Relaxed structures: PdNiSi2

The amount of Li in PdNiSi2 was varied, by putting it in place of one Pd atom in cells of 32 and 16 atoms. In each cell the atoms and the lattice relaxed.

PdNiSi2 (Pmc21), relaxed in PBEsol (VASP):
{"group": "Pmc2_1", "cell": {"a": 3.376, "b": 5.839, "c": 5.346}, "sites": [["Ni", "2a", 0, 0.0564, 0.5084], ["Pd", "2b", 0.5, 0.4326, 0.4967], ["Si", "2a", 0, 0.3077, 0.1753], ["Si", "2b", 0.5, 0.1489, 0.8197]]}

Li substituting for Pd in PdNiSi2 (Pmc21), 12.5% Li, relaxed in PBEsol (VASP):
32
Lattice="0 5.9258 5.4189 0 -5.9239 5.4168 6.5349 0.001 5.4178" pbc="T T T"
Ni 0.105 0.349 2.738
Si 1.634 0.894 4.493
Pd 1.634 -2.603 5.442
Pd 1.634 3.306 5.363
Ni 0.003 5.594 5.436
Ni 3.273 -0.36 5.506
Si 3.28 1.789 6.392
Si 1.634 4.97 7.11
Si 1.634 -0.935 7.197
Si 4.947 -0.903 7.171
Li 1.634 -3.42 8.065
Pd 4.796 -3.346 8.115
Pd 1.634 2.601 8.114
Pd 5.007 2.578 8.116
Ni 3.162 -5.574 8.154
Ni 3.303 0.383 8.181
Si 0.053 -1.75 9.057
Si 3.214 -1.75 9.057
Si 6.51 -1.794 9.094
Si 3.292 4.131 9.095
Si 4.857 -5.017 9.833
Si 1.634 0.945 9.841
Si 4.946 0.908 9.834
Pd 4.866 -2.553 10.823
Pd 4.936 3.372 10.824
Ni 6.529 -0.359 10.924
Ni 3.265 -0.329 10.852
Si 6.5 -4.138 11.741
Si 3.303 1.787 11.742
Si 6.522 1.79 11.81
Si 4.855 -0.902 12.589
Ni 6.499 0.384 13.599

Li substituting for Pd in PdNiSi2 (Pmc21), 25% Li, relaxed in PBEsol (VASP):
16
Lattice="-3.3556 0.0004 -5.3082 3.3556 0.0004 -5.3082 3.3556 -5.8802 0.0006" pbc="T T T"
Pd 1.678 -3.282 -7.969
Ni 3.35 -5.497 -7.917
Si -0.006 -1.767 -7.04
Si 1.678 -4.976 -6.253
Si 5.033 -5.043 -6.278
Pd -1.678 -2.553 -5.386
Pd 1.678 -2.594 -5.258
Ni 0.002 -0.353 -5.24
Ni 3.353 -0.353 -5.24
Si -0.065 -4.084 -4.411
Si 3.421 -4.084 -4.411
Si -1.678 -0.84 -3.616
Si 1.678 -0.947 -3.534
Li 1.678 -3.397 -2.726
Ni 3.362 -5.497 -2.609
Si 0.006 -1.767 -1.732

Li substituting for Pd in PdNiSi2 (Pmc21), 25% Li, relaxed in r2SCAN (VASP):
16
Lattice="-3.3607 0.0016 -5.3168 3.3607 0.0016 -5.3168 3.3607 -5.9366 0.0018" pbc="T T T"
Pd 1.68 -3.301 -7.977
Ni 3.353 -5.557 -7.936
Si -0.003 -1.762 -7.053
Si 5.041 -5.088 -6.283
Si 1.68 -5.005 -6.26
Pd -1.68 -2.585 -5.392
Pd 1.68 -2.631 -5.252
Ni -0.002 -0.344 -5.258
Ni 3.363 -0.344 -5.258
Si -0.072 -4.136 -4.421
Si 3.433 -4.136 -4.421
Si -1.68 -0.853 -3.623
Si 1.68 -0.977 -3.525
Li 1.68 -3.428 -2.723
Ni 3.368 -5.559 -2.62
Si 0.003 -1.764 -1.736
